Tetragonal Hf2Nb2CN3 from first principles

The starting structure is that of NbN (Fm-3m), with 1/2 of the Nb replaced by Hf and 1/4 of the N replaced by C in one ordered arrangement.

Method
The geometry is from PBEsol (our DFT code, 420 eV cutoff) under symmetry constraints. Values from the machine-learned potential SevenNet-0 follow a separate relaxation.

Computing times, on virtual CPUs of a shared AMD EPYC server
Method | k-points | One run
PBEsol (our DFT code) | 8×8×8 | 36 s on 1 CPU
r2SCAN (our DFT code) | 8×8×8 | 40 s on 1 CPU
r2SCAN+SOC (VASP) | 8×8×8 | not given
r2SCAN-L (VASP) | 8×8×8 | not given
HSE06 (our DFT code) | 7×7×7 | 39 s on 4 CPUs
SevenNet-0 | n/a | under 1 s on 1 CPU
PBEsol+DMFT (w2dynamics) | 10×10×10 | not given
One run is the wall time to compute the 8-atom cell from scratch, at fixed geometry with those k-points, plus any analysis of its bands, orbitals and charges, which differs between methods. DMFT's k-points and times are for primitive cells, which can have fewer atoms, and one run covers its bands and all the iterations of its loop.

The formation energy's elemental references include diamond-cubic C. The resistivity is only the part that phonons cause in a perfect, ordered crystal, by the Boltzmann equation with harmonic phonons and no thermal expansion. In tests, half of 74 compounds measured 1.1 to 2 times r2SCAN's value, or 1.2 to 2.1 times PBEsol's, in part from their defects. A quarter measured more, carbides often several times as much, and a few about a third less than was computed. Spin-orbit coupling is left out, and can matter with Hf: in tests with Ta, W, Re, Ir and Pt, leaving it out put the resistivity 4 to 36% low. With a mean free path under about 3 nm a real metal's resistivity begins to saturate. That is left out, and may be why PBEsol puts titanium's and vanadium's about 25% high. The mean over directions is the inverse of the mean conductivity, and is near a polycrystal's value.

Structure
data_Hf2Nb2CN3
_symmetry_space_group_name_H-M 'P4/mmm'
_symmetry_Int_Tables_number 123
_cell_length_a 4.455
_cell_length_b 4.455
_cell_length_c 4.474
_cell_angle_alpha 90
_cell_angle_beta 90
_cell_angle_gamma 90
loop_
_atom_site_label
_atom_site_fract_x
_atom_site_fract_y
_atom_site_fract_z
C1 0 0 0.5
N1 0 0.5 0
N2 0.5 0.5 0.5
Nb1 0 0.5 0.5
Hf1 0.5 0.5 0
Hf2 0 0 0

Properties
Method | Formation energy (eV/atom) | Volume per atom (Å³) | Resistivity from phonons at 300 K (mean over directions), in μΩ cm | Bulk modulus (GPa)
PBEsol | −1.373 | 11.10 | 27.5 | 302
SevenNet-0 | −1.287 | 11.49 | n/a | 284

It has no band gap in PBEsol, and the states at the Fermi level are mainly Nb d and Hf d. It has none in HSE06 either. Dynamical mean-field theory (PBEsol+DMFT in w2dynamics; U = 3.1 eV and J = 0.48 eV on Nb d; a static U of 6 eV on N p) describes the paramagnet at 600 K. Such results depend on U and J, and some true Mott insulators stay metals. The paramagnet is a Fermi liquid. It has a mass enhancement of 1.1 and no large unscreened d moment.

Stability
At 0 K, PBEsol finds no imaginary vibration in a supercell of 216 atoms, though SevenNet-0 finds it unstable, with imaginary vibration at the zone centre (down to 89i cm⁻¹).